Computed properties of LaY2Fe3Si6 (C2/m)

LaY2Fe3Si6 was built from LaFeSi2 (R-3m) by replacing 66.7% of the La by Y in an ordered pattern.

The DFT code relaxed the cell in r2SCAN, with the DFT code's soft PAW datasets, plane waves to 500 eV, Gaussian smearing of 0.1 eV. A copy was also relaxed with the hybrid HSE06 and PBEsol.

Computing times, on virtual CPUs of a shared AMD EPYC server
Method | k-points | One run
r2SCAN | 6×6×6 | 96 s on 1 CPU
PBEsol | 6×6×6 | 55 s on 1 CPU
HSE06 | 6×6×6 | 59 s on 8 CPUs
One run is the wall time to compute the 12-atom cell from scratch, at fixed geometry with those k-points, plus any analysis of its bands, orbitals and charges, which differs between methods.

The properties listed below are for a state with no moment on Fe. HSE06 tends to make a metal's bands too wide and its moments too large, so a GGA is often nearer to measurement. The density of states is a broadened average over interpolated bands, and can be 20% or more from the value at the Fermi level itself.

Property | r2SCAN | HSE06 | PBEsol
Formation energy (eV/atom) | −0.525 | −0.307 | −0.722
Volume per atom (Å³) | 16.88 | 16.61 | 16.52
Bulk modulus (GPa) | n/a | n/a | 133
Density of states within 0.4 eV of E_F (states/eV per atom) | 0.67 | 0.53 | 0.70
Shear modulus (GPa) | n/a | n/a | 59
Debye temperature from elasticity (K) | n/a | n/a | 430

It has no band gap in r2SCAN. It has none in HSE06 either.

At 0 K, r2SCAN finds no imaginary vibration at the zone centre. Its r2SCAN energy of mixing from LaFeSi2 and YFeSi2 in the R-3m structure is +15 meV/atom.

The crystal is monoclinic (C2/m). Its primitive cell in fractional coordinates:
a, b, c = 5.605, 6.745, 6.755 Å; α, β, γ = 59.95°, 113.61°, 101.57°
Si 0.3867 0.6637 0.4652
Si 0.3857 0 0.7919
Si 0.3867 0.3363 0.1289
Si 0.6143 0 0.2081
Si 0.6133 0.3363 0.5348
Si 0.6133 0.6637 0.8711
Fe 0.5 0 0.5
Fe 0.5 0.3333 0.8333
Fe 0.5 0.6667 0.1667
La 0 0 0
Y 0 0.3335 0.3332
Y 0 0.6665 0.6668